Relaxed structures: Hg2PCl2

In Hg2PCl2, one Hg atom in 12 (next to 1 Cl and 1 P) was replaced by Al, Cu or Ag. All runs used one cell of 30 atoms, in which the atoms and the lattice relaxed.

Hg2PCl2 (C2/m), relaxed in r2SCAN:
{"group": "C2/m", "cell": {"a": 8.75, "b": 8.023, "c": 7.697, "beta": 117.06}, "sites": [["Cl", "4h", 0, 0.2236, 0.5], ["Cl", "4i", 0.1074, 0.5, 0.2208], ["Hg", "4e", 0.25, 0.25, 0], ["Hg", "4i", 0.2142, 0, 0.4276], ["P", "4i", 0.1398, 0, 0.0847]]}

Hg2PCl2 (C2/m), relaxed in PBEsol:
{"group": "C2/m", "cell": {"a": 8.634, "b": 7.976, "c": 7.615, "beta": 116.96}, "sites": [["Cl", "4h", 0, 0.224, 0.5], ["Cl", "4i", 0.105, 0.5, 0.2176], ["Hg", "4e", 0.25, 0.25, 0], ["Hg", "4i", 0.2102, 0, 0.43], ["P", "4i", 0.1414, 0, 0.0871]]}

Hg2PCl2 (C2/m), relaxed in HSEsol:
{"group": "C2/m", "cell": {"a": 8.658, "b": 7.953, "c": 7.588, "beta": 116.85}, "sites": [["Cl", "4h", 0, 0.2224, 0.5], ["Cl", "4i", 0.1059, 0.5, 0.2203], ["Hg", "4e", 0.25, 0.25, 0], ["Hg", "4i", 0.2096, 0, 0.4294], ["P", "4i", 0.1403, 0, 0.0858]]}

Al substituting for Hg (next to 1 Cl and 1 P) in Hg2PCl2 (C2/m), 1 in 12, relaxed in r2SCAN:
30
Lattice="0 8.2481 0 -5.3839 0 -6.7711 -7.8409 -4.1241 6.7587" pbc="T T T"
Cl -5.244 4.124 -5.262
Al -5.583 0 -3.693
Cl -6.902 1.701 -3.564
Cl -6.902 6.547 -3.564
Hg -9.782 0 -2.878
Hg -4.681 4.124 -2.871
Cl -4.52 0 -1.833
Cl -8.858 4.124 -1.604
P -5.353 4.124 -0.558
P -0.881 0 -0.488
P -9.905 0 -0.445
Hg -2.162 2.073 -0.112
Hg -2.162 6.175 -0.112
Hg -6.656 2.108 0.046
Hg -6.656 6.141 0.046
Hg -11.043 -2.061 0.378
Hg -11.043 2.061 0.378
P -7.881 0 0.465
P -3.399 4.124 0.466
P -12.346 4.124 0.86
Cl -4.206 0 1.452
Cl -8.6 4.124 1.512
Hg -8.34 0 2.827
Hg -3.944 4.124 2.806
Cl -6.067 -2.316 3.247
Cl -6.067 2.316 3.247
Cl -10.487 -1.806 3.344
Cl -10.487 1.806 3.344
Hg -8.113 4.124 3.926
Cl -7.943 0 5.211

Al substituting for Hg (next to 1 Cl and 1 P) in Hg2PCl2 (C2/m), 1 in 12, relaxed in PBEsol:
30
Lattice="0 8.187 0 -5.3064 0 -6.7072 -7.7419 -4.0935 6.7058" pbc="T T T"
Cl -5.179 4.093 -5.235
Al -5.494 0 -3.648
Cl -6.817 1.705 -3.521
Cl -6.817 6.482 -3.521
Hg -9.647 0 -2.871
Hg -4.605 4.093 -2.857
Cl -4.44 0 -1.776
Cl -8.748 4.093 -1.556
P -5.293 4.093 -0.558
P -0.866 0 -0.498
P -9.783 0 -0.449
Hg -2.125 2.057 -0.096
Hg -2.125 6.13 -0.096
Hg -6.571 2.097 0.069
Hg -6.571 6.09 0.069
Hg -10.888 -2.035 0.413
Hg -10.888 2.035 0.413
P -7.77 0 0.48
P -3.347 4.093 0.48
P -12.162 4.093 0.866
Cl -4.143 0 1.411
Cl -8.504 4.093 1.482
Hg -8.265 0 2.825
Hg -3.908 4.093 2.806
Cl -5.996 -2.289 3.176
Cl -5.996 2.289 3.176
Cl -10.358 -1.801 3.315
Cl -10.358 1.801 3.315
Hg -7.964 4.093 3.882
Cl -7.839 0 5.191

Cu substituting for Hg (next to 1 Cl and 1 P) in Hg2PCl2 (C2/m), 1 in 12, spin-polarized, relaxed in r2SCAN:
30
Lattice="0 8.0312 0 -5.2907 0 -6.7864 -7.7561 -4.0156 6.8136" pbc="T T T"
Cl -5.122 4.016 -5.362
Cu -5.117 0 -3.715
Cl -6.764 1.71 -3.533
Cl -6.764 6.321 -3.533
Hg -9.341 0 -2.866
Hg -4.755 4.016 -2.94
Cl -4.604 0 -1.549
Cl -8.777 4.016 -1.531
P -5.277 4.016 -0.587
P -9.711 0 -0.488
P -0.875 0 -0.517
Hg -6.522 2.004 -0.021
Hg -2.161 1.995 -0.008
Hg -6.522 6.027 -0.021
Hg -2.161 6.036 -0.008
Hg -10.923 -2.022 0.267
Hg -10.923 2.022 0.267
P -7.787 0 0.539
P -3.405 4.016 0.532
P -12.214 4.016 0.88
Cl -4.115 0 1.518
Cl -8.475 4.016 1.532
Hg -8.294 0 2.879
Hg -3.875 4.016 2.883
Cl -6.008 -2.221 3.35
Cl -10.451 -1.841 3.354
Cl -10.451 1.841 3.354
Cl -6.008 2.221 3.35
Hg -8.093 4.016 3.944
Cl -7.962 0 5.253

Cu substituting for Hg (next to 1 Cl and 1 P) in Hg2PCl2 (C2/m), 1 in 12, spin-polarized, relaxed in PBEsol:
30
Lattice="0 7.9858 0 -5.2281 0 -6.7245 -7.6298 -3.9929 6.7245" pbc="T T T"
Cl -5.078 3.993 -5.307
Cu -5.126 0 -3.688
Cl -6.731 1.705 -3.515
Cl -6.731 6.281 -3.515
Cl -2.659 2.17 -3.398
Cl -2.659 5.816 -3.398
Hg -9.129 0 -2.883
Hg -4.686 3.993 -2.911
Cl -4.583 0 -1.546
Cl -8.677 3.993 -1.504
P -5.218 3.993 -0.578
P -9.581 0 -0.52
P -0.84 0 -0.546
Hg -2.124 1.98 -0.057
Hg -2.124 6.006 -0.057
Hg -6.425 -1.99 0.015
Hg -6.425 1.99 0.015
Hg -10.765 -2.006 0.273
Hg -10.765 2.006 0.273
P -3.331 3.993 0.513
P -7.682 0 0.551
P -12.042 3.993 0.887
Cl -4.045 0 1.441
Cl -8.389 3.993 1.477
Hg -8.239 0 2.869
Hg -3.773 3.993 2.858
Cl -5.899 -2.2 3.225
Cl -5.899 2.2 3.225
Hg -7.84 3.993 3.86
Cl -7.778 0 5.219

Cu substituting for Hg (next to 1 Cl and 1 P) in Hg2PCl2 (C2/m), 1 in 12, spin-polarized, relaxed in HSEsol:
30
Lattice="0 7.9638 0 -5.2564 0 -6.7264 -7.6584 -3.9819 6.7164" pbc="T T T"
Cl -5.087 3.982 -5.328
Cu -5.072 0 -3.678
Cl -6.704 1.694 -3.534
Cl -6.704 6.27 -3.534
Hg -9.202 0 -2.875
Hg -4.702 3.982 -2.935
Cl -4.575 0 -1.534
Cl -8.671 3.982 -1.531
P -5.225 3.982 -0.597
P -9.605 0 -0.521
P -0.873 0 -0.521
Hg -6.459 1.992 -0.022
Hg -2.131 1.98 0.014
Hg -6.459 5.971 -0.022
Hg -2.131 5.983 0.014
Hg -10.804 -1.998 0.229
Hg -10.804 1.998 0.229
P -7.704 0 0.527
P -3.369 3.982 0.534
P -12.075 3.982 0.813
Cl -4.072 0 1.485
Cl -8.392 3.982 1.496
Hg -8.268 0 2.839
Hg -3.887 3.982 2.86
Cl -5.937 -2.206 3.295
Cl -10.352 -1.815 3.263
Cl -10.352 1.815 3.263
Cl -5.937 2.206 3.295
Hg -7.955 3.982 3.87
Cl -7.871 0 5.176

Ag substituting for Hg (next to 1 Cl and 1 P) in Hg2PCl2 (C2/m), 1 in 12, spin-polarized, relaxed in r2SCAN:
30
Lattice="0 7.9778 0 -5.2647 0 -6.8481 -7.7949 -3.9889 6.9353" pbc="T T T"
Cl -5.096 3.989 -5.439
Ag -4.647 0 -3.829
Cl -2.793 2.062 -3.58
Cl -2.793 5.916 -3.58
Cl -6.846 1.734 -3.513
Cl -6.846 6.244 -3.513
Hg -4.737 3.989 -2.994
Hg -8.918 0 -2.854
Cl -8.774 3.989 -1.476
Cl -4.547 0 -1.39
P -5.253 3.989 -0.615
P -9.616 0 -0.547
P -0.943 0 -0.491
Hg -10.888 -2.011 0.02
Hg -10.888 2.011 0.02
Hg -6.504 1.985 -0.048
Hg -6.504 5.993 -0.048
Hg -2.196 1.971 0.185
Hg -2.196 6.006 0.185
P -7.762 0 0.599
P -12.131 3.989 0.704
P -3.476 3.989 0.664
Cl -4.229 0 1.621
Cl -8.414 3.989 1.63
Hg -8.185 0 2.95
Hg -4.136 3.989 2.99
Cl -6.094 -2.178 3.672
Cl -6.094 2.178 3.672
Hg -8.339 3.989 4.053
Cl -8.257 0 5.324

Ag substituting for Hg (next to 1 Cl and 1 P) in Hg2PCl2 (C2/m), 1 in 12, spin-polarized, relaxed in PBEsol:
30
Lattice="0 7.9292 0 -5.2089 0 -6.7856 -7.6864 -3.9646 6.8521" pbc="T T T"
Cl -5.03 3.965 -5.419
Ag -4.584 0 -3.796
Cl -2.751 2.036 -3.583
Cl -2.751 5.893 -3.583
Cl -6.741 1.721 -3.524
Cl -6.741 6.208 -3.524
Hg -4.603 3.965 -2.993
Hg -8.712 0 -2.864
Cl -8.636 3.965 -1.456
Cl -4.494 0 -1.387
P -9.494 0 -0.594
P -5.179 3.965 -0.641
P -0.95 0 -0.468
Hg -6.421 1.973 -0.076
Hg -6.421 5.956 -0.076
Hg -10.748 -2.006 -0.044
Hg -10.748 2.006 -0.044
Hg -2.167 1.957 0.256
Hg -2.167 5.973 0.256
P -7.66 0 0.584
P -11.961 3.965 0.687
P -3.444 3.965 0.699
Cl -4.216 0 1.58
Cl -8.266 3.965 1.593
Hg -8.127 0 2.919
Hg -4.2 3.965 2.983
Cl -6.038 -2.15 3.69
Cl -6.038 2.15 3.69
Hg -8.251 3.965 4.005
Cl -8.205 0 5.279

Ag substituting for Hg (next to 1 Cl and 1 P) in Hg2PCl2 (C2/m), 1 in 12, spin-polarized, relaxed in HSEsol:
30
Lattice="0 7.9084 0 -5.2445 0 -6.7808 -7.7 -3.9542 6.8171" pbc="T T T"
Cl -5.068 3.954 -5.412
Ag -4.598 0 -3.809
Cl -2.792 2.032 -3.611
Cl -2.792 5.877 -3.611
Cl -6.777 1.71 -3.529
Cl -6.777 6.198 -3.529
Hg -4.605 3.954 -3.001
Hg -8.744 0 -2.866
Cl -8.683 3.954 -1.487
Cl -4.506 0 -1.398
P -5.189 3.954 -0.654
P -9.514 0 -0.598
P -0.967 0 -0.452
Hg -10.783 -1.991 -0.054
Hg -10.783 1.991 -0.054
Hg -6.435 1.966 -0.114
Hg -6.435 5.942 -0.114
Hg -2.181 1.955 0.269
Hg -2.181 5.954 0.269
P -7.673 0 0.549
P -12.01 3.954 0.623
P -3.469 3.954 0.689
Cl -4.231 0 1.598
Cl -8.283 3.954 1.6
Hg -8.105 0 2.879
Hg -4.236 3.954 2.968
Cl -6.056 -2.156 3.685
Cl -6.056 2.156 3.685
Hg -8.285 3.954 3.992
Cl -8.255 0 5.213
